Relaxed structures: Fe5Ni

Films of Fe5Ni with (010) faces were cut to different thicknesses. Each has the bulk's composition, and bare surfaces. Indices refer to the conventional cell of the ordered crystal (C2/m). On the cubic axes of the simpler crystal in which Fe and Ni aren't told apart, (010) is of the type {110}. The in-plane lattice was held at the bulk's, and all atoms relaxed.

Fe5Ni (C2/m), spin-polarized, not the ground state, relaxed in PBEsol:
{"group": "C2/m", "cell": {"a": 4.18, "b": 7.256, "c": 4.189, "beta": 109.06}, "sites": [["Fe", "2a", 0, 0, 0], ["Fe", "4g", 0, 0.3288, 0], ["Fe", "4h", 0, 0.1686, 0.5], ["Ni", "2d", 0, 0.5, 0.5]]}

The (010) surface of Fe5Ni (C2/m), 3.6 Å film, spin-polarized, not the ground state, relaxed in PBEsol:
6
Lattice="4.1887 -0.0151 0 -1.349 3.9566 0 0 0 15.4956" pbc="T T F"
Fe 0 0 6.545
Fe 1.42 1.971 6.546
Ni 2.094 -0.008 7.748
Fe -0.675 1.978 7.748
Fe 1.42 1.971 8.949
Fe 0 0 8.95

The (010) surface of Fe5Ni (C2/m), 7.3 Å film, spin-polarized, not the ground state, relaxed in PBEsol:
12
Lattice="4.1887 -0.0151 0 -1.349 3.9566 0 0 0 19.1418" pbc="T T F"
Fe 0 0 6.396
Fe 1.42 1.971 6.408
Ni 2.094 -0.008 7.585
Fe -0.675 1.978 7.619
Fe 0 0 8.91
Fe 1.42 1.971 8.939
Fe 2.094 -0.008 10.203
Fe -0.675 1.978 10.231
Fe 0 0 11.523
Ni 1.42 1.971 11.556
Fe 2.094 -0.008 12.734
Fe -0.675 1.978 12.746

The (010) surface of Fe5Ni (C2/m), 10.9 Å film, spin-polarized, not the ground state, relaxed in PBEsol:
18
Lattice="4.1887 -0.0151 0 -1.349 3.9566 0 0 0 22.7881" pbc="T T F"
Fe 0 0 6.446
Fe 1.42 1.971 6.401
Ni 2.094 -0.008 7.606
Fe -0.675 1.978 7.652
Fe 0 0 8.936
Fe 1.42 1.971 8.921
Fe 2.094 -0.008 10.135
Fe -0.675 1.978 10.173
Fe 0 0 11.394
Ni 1.42 1.971 11.394
Fe -0.675 1.978 12.615
Fe 2.094 -0.008 12.653
Fe 0 0 13.852
Fe 1.42 1.971 13.868
Fe -0.675 1.978 15.136
Ni 2.094 -0.008 15.182
Fe 0 0 16.342
Fe 1.42 1.971 16.387

The (010) surface of Fe5Ni (C2/m), 14.6 Å film, spin-polarized, not the ground state, relaxed in PBEsol (doubtful):
24
Lattice="4.1887 -0.0151 0 -1.349 3.9566 0 0 0 26.4344" pbc="T T F"
Fe 0 0 6.37
Fe 1.42 1.971 6.369
Ni 2.094 -0.008 7.553
Fe -0.675 1.978 7.59
Fe 0 0 8.871
Fe 1.42 1.971 8.885
Fe 2.094 -0.008 10.112
Fe -0.675 1.978 10.131
Fe 0 0 11.296
Ni 1.42 1.971 11.364
Fe 2.094 -0.008 12.568
Fe -0.675 1.978 12.58
Fe 0 0 13.855
Fe 1.42 1.971 13.866
Ni 2.094 -0.008 15.07
Fe -0.675 1.978 15.138
Fe 0 0 16.304
Fe 1.42 1.971 16.323
Fe 2.094 -0.008 17.549
Fe -0.675 1.978 17.563
Fe 0 0 18.845
Ni 1.42 1.971 18.881
Fe 2.094 -0.008 20.065
Fe -0.675 1.978 20.064
